Relaxed structures: LiAlO2

In LiAlO2, every Al atom was replaced by Sc or Ga. Each began in the structure of LiAlO2, and the atoms and the lattice relaxed within its symmetry.

LiScO2 (P41212), held on the lattice of LiAlO2, relaxed in PBEsol:
{"group": "P4_12_12", "cell": {"a": 5.171, "c": 6.258}, "sites": [["Li", "4a", 0.1885, 0.1885, 0.5], ["O", "8b", 0.1723, 0.7922, 0.9955], ["Sc", "4a", 0.1654, 0.1654, 0]]}
